Relaxed structures: Mg3Hg5S8

Hydrostatic pressure was applied to Mg3Hg5S8. The atoms and the lattice relaxed at each pressure.

Mg3Hg5S8 (R3m), relaxed in HSE06 (VASP):
{"group": "R3m", "cell": {"a": 4.13, "c": 80.402}, "sites": [["Hg", "3a", 0, 0, 0.1253], ["Hg", "3a", 0, 0, 0.2507], ["Hg", "3a", 0, 0, 0.3762], ["Hg", "3a", 0, 0, 0.8741], ["Hg", "3a", 0, 0, 0.9996], ["Mg", "3a", 0, 0, 0.4991], ["Mg", "3a", 0, 0, 0.6246], ["Mg", "3a", 0, 0, 0.7501], ["S", "3a", 0, 0, 0.0314], ["S", "3a", 0, 0, 0.1571], ["S", "3a", 0, 0, 0.2826], ["S", "3a", 0, 0, 0.4081], ["S", "3a", 0, 0, 0.5296], ["S", "3a", 0, 0, 0.6551], ["S", "3a", 0, 0, 0.7806], ["S", "3a", 0, 0, 0.9059]]}

Mg3Hg5S8 (R3m), at 1 GPa, relaxed in HSE06 (VASP):
{"group": "R3m", "cell": {"a": 4.107, "c": 79.932}, "sites": [["Hg", "3a", 0, 0, 0.0004], ["Hg", "3a", 0, 0, 0.1259], ["Hg", "3a", 0, 0, 0.6238], ["Hg", "3a", 0, 0, 0.7493], ["Hg", "3a", 0, 0, 0.8747], ["Mg", "3a", 0, 0, 0.25], ["Mg", "3a", 0, 0, 0.3754], ["Mg", "3a", 0, 0, 0.501], ["S", "3a", 0, 0, 0.0941], ["S", "3a", 0, 0, 0.2195], ["S", "3a", 0, 0, 0.345], ["S", "3a", 0, 0, 0.4705], ["S", "3a", 0, 0, 0.5919], ["S", "3a", 0, 0, 0.7174], ["S", "3a", 0, 0, 0.8429], ["S", "3a", 0, 0, 0.9686]]}

Mg3Hg5S8 (R3m), at 1 GPa, relaxed in PBEsol (VASP):
{"group": "R3m", "cell": {"a": 4.094, "c": 79.199}, "sites": [["Hg", "3a", 0, 0, 0.0005], ["Hg", "3a", 0, 0, 0.126], ["Hg", "3a", 0, 0, 0.6239], ["Hg", "3a", 0, 0, 0.7493], ["Hg", "3a", 0, 0, 0.8748], ["Mg", "3a", 0, 0, 0.2501], ["Mg", "3a", 0, 0, 0.3756], ["Mg", "3a", 0, 0, 0.5011], ["S", "3a", 0, 0, 0.094], ["S", "3a", 0, 0, 0.2193], ["S", "3a", 0, 0, 0.3448], ["S", "3a", 0, 0, 0.4703], ["S", "3a", 0, 0, 0.5918], ["S", "3a", 0, 0, 0.7173], ["S", "3a", 0, 0, 0.8428], ["S", "3a", 0, 0, 0.9685]]}

Mg3Hg5S8 (R3m), at 1 GPa, relaxed in r2SCAN (VASP):
{"group": "R3m", "cell": {"a": 4.108, "c": 79.98}, "sites": [["Hg", "3a", 0, 0, 0.1254], ["Hg", "3a", 0, 0, 0.2508], ["Hg", "3a", 0, 0, 0.3763], ["Hg", "3a", 0, 0, 0.8741], ["Hg", "3a", 0, 0, 0.9996], ["Mg", "3a", 0, 0, 0.4989], ["Mg", "3a", 0, 0, 0.6245], ["Mg", "3a", 0, 0, 0.75], ["S", "3a", 0, 0, 0.0314], ["S", "3a", 0, 0, 0.1573], ["S", "3a", 0, 0, 0.2828], ["S", "3a", 0, 0, 0.4083], ["S", "3a", 0, 0, 0.5294], ["S", "3a", 0, 0, 0.6549], ["S", "3a", 0, 0, 0.7805], ["S", "3a", 0, 0, 0.9059]]}

Mg3Hg5S8 (R3m), at 2 GPa, relaxed in HSE06 (VASP):
{"group": "R3m", "cell": {"a": 4.087, "c": 79.508}, "sites": [["Hg", "3a", 0, 0, 0.0004], ["Hg", "3a", 0, 0, 0.1259], ["Hg", "3a", 0, 0, 0.6237], ["Hg", "3a", 0, 0, 0.7492], ["Hg", "3a", 0, 0, 0.8747], ["Mg", "3a", 0, 0, 0.25], ["Mg", "3a", 0, 0, 0.3755], ["Mg", "3a", 0, 0, 0.501], ["S", "3a", 0, 0, 0.0941], ["S", "3a", 0, 0, 0.2195], ["S", "3a", 0, 0, 0.345], ["S", "3a", 0, 0, 0.4705], ["S", "3a", 0, 0, 0.5918], ["S", "3a", 0, 0, 0.7173], ["S", "3a", 0, 0, 0.8428], ["S", "3a", 0, 0, 0.9686]]}

Mg3Hg5S8 (R3m), at 2 GPa, relaxed in PBEsol (VASP):
{"group": "R3m", "cell": {"a": 4.075, "c": 78.735}, "sites": [["Hg", "3a", 0, 0, 0.0005], ["Hg", "3a", 0, 0, 0.126], ["Hg", "3a", 0, 0, 0.6238], ["Hg", "3a", 0, 0, 0.7493], ["Hg", "3a", 0, 0, 0.8748], ["Mg", "3a", 0, 0, 0.2501], ["Mg", "3a", 0, 0, 0.3756], ["Mg", "3a", 0, 0, 0.5011], ["S", "3a", 0, 0, 0.094], ["S", "3a", 0, 0, 0.2194], ["S", "3a", 0, 0, 0.3448], ["S", "3a", 0, 0, 0.4704], ["S", "3a", 0, 0, 0.5917], ["S", "3a", 0, 0, 0.7172], ["S", "3a", 0, 0, 0.8427], ["S", "3a", 0, 0, 0.9685]]}

Mg3Hg5S8 (R3m), at 2 GPa, relaxed in r2SCAN (VASP):
{"group": "R3m", "cell": {"a": 4.088, "c": 79.557}, "sites": [["Hg", "3a", 0, 0, 0.1254], ["Hg", "3a", 0, 0, 0.2508], ["Hg", "3a", 0, 0, 0.3764], ["Hg", "3a", 0, 0, 0.8741], ["Hg", "3a", 0, 0, 0.9996], ["Mg", "3a", 0, 0, 0.4989], ["Mg", "3a", 0, 0, 0.6244], ["Mg", "3a", 0, 0, 0.75], ["S", "3a", 0, 0, 0.0314], ["S", "3a", 0, 0, 0.1573], ["S", "3a", 0, 0, 0.2828], ["S", "3a", 0, 0, 0.4084], ["S", "3a", 0, 0, 0.5293], ["S", "3a", 0, 0, 0.6549], ["S", "3a", 0, 0, 0.7804], ["S", "3a", 0, 0, 0.9059]]}

Mg3Hg5S8 (R3m), at 3 GPa, relaxed in HSE06 (VASP):
{"group": "R3m", "cell": {"a": 4.068, "c": 79.105}, "sites": [["Hg", "3a", 0, 0, 0.0004], ["Hg", "3a", 0, 0, 0.1259], ["Hg", "3a", 0, 0, 0.6237], ["Hg", "3a", 0, 0, 0.7492], ["Hg", "3a", 0, 0, 0.8747], ["Mg", "3a", 0, 0, 0.25], ["Mg", "3a", 0, 0, 0.3755], ["Mg", "3a", 0, 0, 0.5011], ["S", "3a", 0, 0, 0.0941], ["S", "3a", 0, 0, 0.2195], ["S", "3a", 0, 0, 0.345], ["S", "3a", 0, 0, 0.4706], ["S", "3a", 0, 0, 0.5917], ["S", "3a", 0, 0, 0.7173], ["S", "3a", 0, 0, 0.8428], ["S", "3a", 0, 0, 0.9685]]}

Mg3Hg5S8 (R3m), at 3 GPa, relaxed in PBEsol (VASP):
{"group": "R3m", "cell": {"a": 4.057, "c": 78.284}, "sites": [["Hg", "3a", 0, 0, 0.0005], ["Hg", "3a", 0, 0, 0.126], ["Hg", "3a", 0, 0, 0.6238], ["Hg", "3a", 0, 0, 0.7493], ["Hg", "3a", 0, 0, 0.8748], ["Mg", "3a", 0, 0, 0.2501], ["Mg", "3a", 0, 0, 0.3757], ["Mg", "3a", 0, 0, 0.5012], ["S", "3a", 0, 0, 0.094], ["S", "3a", 0, 0, 0.2194], ["S", "3a", 0, 0, 0.3449], ["S", "3a", 0, 0, 0.4704], ["S", "3a", 0, 0, 0.5916], ["S", "3a", 0, 0, 0.7171], ["S", "3a", 0, 0, 0.8427], ["S", "3a", 0, 0, 0.9685]]}

Mg3Hg5S8 (R3m), at 3 GPa, relaxed in r2SCAN (VASP):
{"group": "R3m", "cell": {"a": 4.069, "c": 79.154}, "sites": [["Hg", "3a", 0, 0, 0.1254], ["Hg", "3a", 0, 0, 0.2509], ["Hg", "3a", 0, 0, 0.3764], ["Hg", "3a", 0, 0, 0.874], ["Hg", "3a", 0, 0, 0.9996], ["Mg", "3a", 0, 0, 0.4988], ["Mg", "3a", 0, 0, 0.6244], ["Mg", "3a", 0, 0, 0.75], ["S", "3a", 0, 0, 0.0314], ["S", "3a", 0, 0, 0.1573], ["S", "3a", 0, 0, 0.2829], ["S", "3a", 0, 0, 0.4085], ["S", "3a", 0, 0, 0.5293], ["S", "3a", 0, 0, 0.6548], ["S", "3a", 0, 0, 0.7804], ["S", "3a", 0, 0, 0.9059]]}
